Mn2CoPtNi12 (I4/mmm)

Mn2CoPtNi12 was modelled from MnCoNi6 (P4/mmm; itself made from Ni3Fe by substitution) by replacing 50% of the Co by Pt in an ordered pattern.

How was it computed?
PBE: plane-wave DFT (VASP), gave the structure
MACE-MPA-0: machine-learned potential, relaxed for itself
r2SCAN: meta-GGA DFT (our DFT code), relaxed for itself
PBEsol: plane-wave DFT (our DFT code), relaxed for itself

Computing times, on virtual CPUs of a shared Intel Xeon (Granite Rapids) server
Method | k-points | One run
PBE (VASP) | 7×7×7 | not given
PBEsol (our DFT code) | 7×7×7 | 97 s on 6 CPUs
r2SCAN (our DFT code) | 7×7×7 | 1.8 min on 8 CPUs
MACE-MPA-0 | n/a | under 1 s on 1 CPU
One run is the wall time to compute the 16-atom cell from scratch, at fixed geometry with those k-points, plus any analysis of its bands, orbitals and charges, which differs between methods.

The density of states is a broadened average over interpolated bands, and can be 20% or more from the value at the Fermi level itself. The formation energy's elemental references include antiferromagnetic fcc Mn. The spins were started parallel, and another order may lie lower.

Where are the atoms?
Tetragonal, I4/mmm (No. 139), with a = 5.066 Å, c = 14.365 Å
Mn 4e (0, 0, 0.2491)
Pt 2a (0, 0, 0)
Co 2b (0, 0, 1/2)
Ni 4c (0, 1/2, 0), 16m (0.255, 0.255, 0.1251), 4d (0, 1/2, 1/4)

What does the calculation predict?
Property | PBE | MACE-MPA-0 | r2SCAN | PBEsol
Formation energy (eV/atom) | −0.060 | −0.058 | −0.114 | −0.038
Spin moment per atom (μB) | 1.01 | n/a | 1.17 | 0.98
Volume per atom (Å³) | 11.52 | 11.53 | 11.27 | 10.97
Bulk modulus (GPa) | n/a | 197 | n/a | n/a
Density of states within 0.4 eV of E_F (states/eV per atom) | 1.27 | n/a | 0.82 | 1.29

It has no band gap in PBE, and the states at the Fermi level are mainly Ni d.

What is known of its stability?
At 0 K, MACE-MPA-0 finds no imaginary vibration in a supercell of 64 atoms. Its PBE energy of mixing from MnCoNi6 and MnPtNi6 in the P4/mmm structure is +4 meV/atom.